Relaxed structures: In5GaSe4S2

One point defect at a time was put into In5GaSe4S2: S vacancy (site 2 of 2); In vacancy (site 3 of 5); Ga interstitial. The perfect cell has 36 atoms. Its lattice was held, and the atoms relaxed.

In5GaSe4S2 (P3m1), relaxed in r2SCAN+D3(BJ):
{"group": "P3m1", "cell": {"a": 3.925, "c": 24.835}, "sites": [["Ga", "1c", "2/3", "1/3", 0.6714], ["In", "1a", 0, 0, 0.1114], ["In", "1a", 0, 0, 0.9993], ["In", "1b", "1/3", "2/3", 0.334], ["In", "1b", "1/3", "2/3", 0.446], ["In", "1c", "2/3", "1/3", 0.7768], ["S", "1a", 0, 0, 0.8224], ["S", "1b", "1/3", "2/3", 0.1573], ["Se", "1a", 0, 0, 0.6277], ["Se", "1b", "1/3", "2/3", 0.9464], ["Se", "1c", "2/3", "1/3", 0.2811], ["Se", "1c", "2/3", "1/3", 0.4992]]}

In5GaSe4S2 (P3m1), relaxed in rVV10:
{"group": "P3m1", "cell": {"a": 4.013, "c": 24.621}, "sites": [["Ga", "1c", "2/3", "1/3", 0.3298], ["In", "1a", 0, 0, 0.0022], ["In", "1a", 0, 0, 0.887], ["In", "1b", "1/3", "2/3", 0.5526], ["In", "1b", "1/3", "2/3", 0.6676], ["In", "1c", "2/3", "1/3", 0.2213], ["S", "1a", 0, 0, 0.1749], ["S", "1b", "1/3", "2/3", 0.8403], ["Se", "1a", 0, 0, 0.375], ["Se", "1b", "1/3", "2/3", 0.0563], ["Se", "1c", "2/3", "1/3", 0.4981], ["Se", "1c", "2/3", "1/3", 0.7218]]}

In5GaSe4S2 (P3m1), relaxed in r2SCAN+rVV10:
{"group": "P3m1", "cell": {"a": 3.922, "c": 24.79}, "sites": [["Ga", "1c", "2/3", "1/3", 0.6713], ["In", "1a", 0, 0, 0.1115], ["In", "1a", 0, 0, 0.9991], ["In", "1b", "1/3", "2/3", 0.3339], ["In", "1b", "1/3", "2/3", 0.4461], ["In", "1c", "2/3", "1/3", 0.777], ["S", "1a", 0, 0, 0.8229], ["S", "1b", "1/3", "2/3", 0.1577], ["Se", "1a", 0, 0, 0.6274], ["Se", "1b", "1/3", "2/3", 0.946], ["Se", "1c", "2/3", "1/3", 0.2808], ["Se", "1c", "2/3", "1/3", 0.4995]]}

A neutral S vacancy (site 2 of 2) in In5GaSe4S2 (P3m1), 36-atom cell, relaxed in r2SCAN+D3(BJ):
{"group": "P31m", "cell": {"a": 6.798, "c": 24.835}, "sites": [["Ga", "3c", 0, 0.6669, 0.6714], ["In", "1a", 0, 0, 0.3321], ["In", "1a", 0, 0, 0.4439], ["In", "2b", "1/3", "2/3", 0.3297], ["In", "2b", "1/3", "2/3", 0.442], ["In", "3c", 0, 0.2907, 0.1172], ["In", "3c", 0, 0.3181, 0.0035], ["In", "3c", 0, 0.667, 0.7771], ["S", "2b", "1/3", "2/3", 0.1552], ["S", "3c", 0, 0.334, 0.8227], ["Se", "1a", 0, 0, 0.9436], ["Se", "2b", "1/3", "2/3", 0.954], ["Se", "3c", 0, 0.3334, 0.6276], ["Se", "3c", 0, 0.6647, 0.4958], ["Se", "3c", 0, 0.67, 0.2774]]}

A neutral S vacancy (site 2 of 2) in In5GaSe4S2 (P3m1), 36-atom cell, relaxed in rVV10:
{"group": "P31m", "cell": {"a": 6.951, "c": 24.621}, "sites": [["Ga", "3c", 0, 0.6671, 0.6704], ["In", "1a", 0, 0, 0.3311], ["In", "1a", 0, 0, 0.4459], ["In", "2b", "1/3", "2/3", 0.3283], ["In", "2b", "1/3", "2/3", 0.4437], ["In", "3c", 0, 0.291, 0.1188], ["In", "3c", 0, 0.3188, 0.0016], ["In", "3c", 0, 0.6671, 0.7791], ["S", "2b", "1/3", "2/3", 0.1572], ["S", "3c", 0, 0.3343, 0.8256], ["Se", "1a", 0, 0, 0.9403], ["Se", "2b", "1/3", "2/3", 0.9506], ["Se", "3c", 0, 0.3335, 0.6251], ["Se", "3c", 0, 0.6644, 0.499], ["Se", "3c", 0, 0.6704, 0.2747]]}

A neutral S vacancy (site 2 of 2) in In5GaSe4S2 (P3m1), 36-atom cell, relaxed in r2SCAN+rVV10:
{"group": "P31m", "cell": {"a": 6.793, "c": 24.79}, "sites": [["Ga", "3c", 0, 0.6669, 0.6714], ["In", "1a", 0, 0, 0.3319], ["In", "1a", 0, 0, 0.4439], ["In", "2b", "1/3", "2/3", 0.3293], ["In", "2b", "1/3", "2/3", 0.4419], ["In", "3c", 0, 0.2906, 0.1175], ["In", "3c", 0, 0.3181, 0.0036], ["In", "3c", 0, 0.6671, 0.7772], ["S", "2b", "1/3", "2/3", 0.1557], ["S", "3c", 0, 0.334, 0.8231], ["Se", "1a", 0, 0, 0.9434], ["Se", "2b", "1/3", "2/3", 0.9538], ["Se", "3c", 0, 0.3334, 0.6273], ["Se", "3c", 0, 0.6646, 0.496], ["Se", "3c", 0, 0.6702, 0.2768]]}

A neutral In vacancy (site 3 of 5) in In5GaSe4S2 (P3m1), 36-atom cell, relaxed in r2SCAN+D3(BJ):
{"group": "P31m", "cell": {"a": 6.798, "c": 24.835}, "sites": [["Ga", "3c", 0, 0.6666, 0.6609], ["In", "1a", 0, 0, 0.3889], ["In", "2b", "1/3", "2/3", 0.3321], ["In", "2b", "1/3", "2/3", 0.4444], ["In", "3c", 0, 0.3341, 0.1185], ["In", "3c", 0, 0.3345, 0.0057], ["In", "3c", 0, 0.6669, 0.7669], ["S", "1a", 0, 0, 0.164], ["S", "2b", "1/3", "2/3", 0.1652], ["S", "3c", 0, 0.3335, 0.8129], ["Se", "1a", 0, 0, 0.9529], ["Se", "2b", "1/3", "2/3", 0.9522], ["Se", "3c", 0, 0.3337, 0.6168], ["Se", "3c", 0, 0.717, 0.4759], ["Se", "3c", 0, 0.7185, 0.3018]]}

A neutral In vacancy (site 3 of 5) in In5GaSe4S2 (P3m1), 36-atom cell, relaxed in rVV10:
{"group": "P31m", "cell": {"a": 6.951, "c": 24.621}, "sites": [["Ga", "3c", 0, 0.6666, 0.6611], ["In", "1a", 0, 0, 0.389], ["In", "2b", "1/3", "2/3", 0.3291], ["In", "2b", "1/3", "2/3", 0.4462], ["In", "3c", 0, 0.3344, 0.1188], ["In", "3c", 0, 0.3345, 0.0028], ["In", "3c", 0, 0.6669, 0.7703], ["S", "1a", 0, 0, 0.1651], ["S", "2b", "1/3", "2/3", 0.1666], ["S", "3c", 0, 0.3335, 0.8173], ["Se", "1a", 0, 0, 0.9487], ["Se", "2b", "1/3", "2/3", 0.9479], ["Se", "3c", 0, 0.3336, 0.6154], ["Se", "3c", 0, 0.7164, 0.4792], ["Se", "3c", 0, 0.719, 0.2982]]}

A neutral In vacancy (site 3 of 5) in In5GaSe4S2 (P3m1), 36-atom cell, relaxed in r2SCAN+rVV10:
{"group": "P31m", "cell": {"a": 6.793, "c": 24.79}, "sites": [["Ga", "3c", 0, 0.6666, 0.6604], ["In", "1a", 0, 0, 0.3889], ["In", "2b", "1/3", "2/3", 0.332], ["In", "2b", "1/3", "2/3", 0.4444], ["In", "3c", 0, 0.3343, 0.119], ["In", "3c", 0, 0.3347, 0.006], ["In", "3c", 0, 0.6669, 0.7666], ["S", "1a", 0, 0, 0.1646], ["S", "2b", "1/3", "2/3", 0.166], ["S", "3c", 0, 0.3335, 0.813], ["Se", "1a", 0, 0, 0.953], ["Se", "2b", "1/3", "2/3", 0.9522], ["Se", "3c", 0, 0.3337, 0.6161], ["Se", "3c", 0, 0.7172, 0.4762], ["Se", "3c", 0, 0.7187, 0.3015]]}

A neutral Ga interstitial in In5GaSe4S2 (P3m1), 36-atom cell, relaxed in r2SCAN+D3(BJ):
{"group": "P31m", "cell": {"a": 6.798, "c": 24.835}, "sites": [["Ga", "1a", 0, 0, 0.5658], ["Ga", "3c", 0, 0.6713, 0.6809], ["In", "1a", 0, 0, 0.322], ["In", "1a", 0, 0, 0.4331], ["In", "2b", "1/3", "2/3", 0.3256], ["In", "2b", "1/3", "2/3", 0.4371], ["In", "3c", 0, 0.3331, 0.1111], ["In", "3c", 0, 0.3331, 0.9995], ["In", "3c", 0, 0.6702, 0.7859], ["S", "1a", 0, 0, 0.1568], ["S", "2b", "1/3", "2/3", 0.1565], ["S", "3c", 0, 0.3363, 0.8309], ["Se", "1a", 0, 0, 0.9469], ["Se", "2b", "1/3", "2/3", 0.9471], ["Se", "3c", 0, 0.3342, 0.6367], ["Se", "3c", 0, 0.6632, 0.2722], ["Se", "3c", 0, 0.6703, 0.4912]]}

A neutral Ga interstitial in In5GaSe4S2 (P3m1), 36-atom cell, relaxed in rVV10:
{"group": "P31m", "cell": {"a": 6.951, "c": 24.621}, "sites": [["Ga", "1a", 0, 0, 0.5667], ["Ga", "3c", 0, 0.6701, 0.6811], ["In", "1a", 0, 0, 0.3188], ["In", "1a", 0, 0, 0.4327], ["In", "2b", "1/3", "2/3", 0.3229], ["In", "2b", "1/3", "2/3", 0.4374], ["In", "3c", 0, 0.3331, 0.9983], ["In", "3c", 0, 0.3331, 0.1123], ["In", "3c", 0, 0.6689, 0.7889], ["S", "1a", 0, 0, 0.1588], ["S", "2b", "1/3", "2/3", 0.1586], ["S", "3c", 0, 0.3355, 0.8343], ["Se", "1a", 0, 0, 0.9447], ["Se", "2b", "1/3", "2/3", 0.9448], ["Se", "3c", 0, 0.3371, 0.6356], ["Se", "3c", 0, 0.6629, 0.2684], ["Se", "3c", 0, 0.6683, 0.4923]]}

A neutral Ga interstitial in In5GaSe4S2 (P3m1), 36-atom cell, relaxed in r2SCAN+rVV10:
{"group": "P31m", "cell": {"a": 6.793, "c": 24.79}, "sites": [["Ga", "1a", 0, 0, 0.5649], ["Ga", "3c", 0, 0.6713, 0.6809], ["In", "1a", 0, 0, 0.3219], ["In", "1a", 0, 0, 0.4329], ["In", "2b", "1/3", "2/3", 0.3255], ["In", "2b", "1/3", "2/3", 0.4371], ["In", "3c", 0, 0.3331, 0.1112], ["In", "3c", 0, 0.3331, 0.9995], ["In", "3c", 0, 0.6698, 0.7861], ["S", "1a", 0, 0, 0.1572], ["S", "2b", "1/3", "2/3", 0.1569], ["S", "3c", 0, 0.3359, 0.8313], ["Se", "1a", 0, 0, 0.9466], ["Se", "2b", "1/3", "2/3", 0.9467], ["Se", "3c", 0, 0.3353, 0.6365], ["Se", "3c", 0, 0.6632, 0.2717], ["Se", "3c", 0, 0.67, 0.4917]]}
